Crystal record: Ta4Te3S5 (Pm)

This crystal was built from TaS2 (R3m) by replacing 37.5% of the S by Te in an ordered pattern.

How was it computed?
rev-vdW-DF2: plane-wave DFT (Quantum ESPRESSO), gave the structure

Computing times, on virtual CPUs of a shared Intel Xeon server
Method | k-points | One run
rev-vdW-DF2 (Quantum ESPRESSO) | 9×5×3 | 4.1 min on 8 CPUs
r2SCAN+D3(BJ) (VASP) | 9×5×3 | not given
OFR2 (VASP) | 9×5×3 | not given
One run is the wall time to compute the 12-atom cell from scratch, at fixed geometry with those k-points, plus any analysis of its bands, orbitals and charges, which differs between methods.

The formation energy's elemental references include the S8 molecule. The density of states is a broadened average over interpolated bands, and can be 20% or more from the value at the Fermi level itself.

What does the calculation predict?
Property | rev-vdW-DF2
Formation energy (eV/atom) | −0.871
Volume per atom (Å³) | 22.21
Density of states within 0.4 eV of E_F (states/eV per atom) | 0.57

It has no band gap in rev-vdW-DF2, and the states at the Fermi level are mainly Ta d.

What is known of its stability?
Its rev-vdW-DF2 energy of mixing from TaS2 and TaTe2 in the R3m structure is +5 meV/atom.

Where are the atoms?
The crystal is monoclinic (Pm). Its primitive cell in fractional coordinates:
a, b, c = 3.439, 5.947, 13.32 Å; α, β, γ = 101.99°, 90°, 90°
Te 0 0.2281 0.8567
Te 0.5 0.9597 0.3452
Te 0 0.6041 0.6515
S 0.5 0.7555 0.8949
S 0 0.4823 0.381
S 0.5 0.0804 0.6031
S 0 0.6854 0.1241
S 0.5 0.1936 0.1229
Ta 0 0.9648 0.0116
Ta 0.5 0.4777 0.007
Ta 0 0.2101 0.496
Ta 0.5 0.6878 0.4942